Relaxed structures: SrPbTi2O6

Biaxial strain was applied to SrPbTi2O6 in the (001) plane. Positive strain is tensile. The atoms and the rest of the lattice relaxed, so that the only stress is the imposed one.

SrPbTi2O6 (Fm-3m), -1% biaxial strain in the (001) plane, relaxed in PBEsol (GPAW):
{"group": "I4/mmm", "cell": {"a": 5.477, "c": 7.88}, "sites": [["O", "4c", 0, 0.5, 0], ["O", "8f", 0.25, 0.25, 0.25], ["Pb", "2b", 0, 0, 0.5], ["Sr", "2a", 0, 0, 0], ["Ti", "4d", 0, 0.5, 0.25]]}

SrPbTi2O6 (Fm-3m), +1% biaxial strain in the (001) plane, relaxed in PBEsol (GPAW):
{"group": "I4/mmm", "cell": {"a": 5.587, "c": 7.771}, "sites": [["O", "4c", 0, 0.5, 0], ["O", "8f", 0.25, 0.25, 0.25], ["Pb", "2b", 0, 0, 0.5], ["Sr", "2a", 0, 0, 0], ["Ti", "4d", 0, 0.5, 0.25]]}

SrPbTi2O6 (Fm-3m), +2% biaxial strain in the (001) plane, relaxed in PBEsol (GPAW):
{"group": "I4/mmm", "cell": {"a": 5.642, "c": 7.722}, "sites": [["O", "4c", 0, 0.5, 0], ["O", "8f", 0.25, 0.25, 0.25], ["Pb", "2b", 0, 0, 0.5], ["Sr", "2a", 0, 0, 0], ["Ti", "4d", 0, 0.5, 0.25]]}

SrPbTi2O6 (Fm-3m), +2% biaxial strain in the (001) plane, other dimensions held, relaxed in PBEsol (GPAW):
{"group": "I4/mmm", "cell": {"a": 5.642, "c": 7.823}, "sites": [["O", "4c", 0, 0.5, 0], ["O", "8f", 0.25, 0.25, 0.25], ["Pb", "2b", 0, 0, 0.5], ["Sr", "2a", 0, 0, 0], ["Ti", "4d", 0, 0.5, 0.25]]}
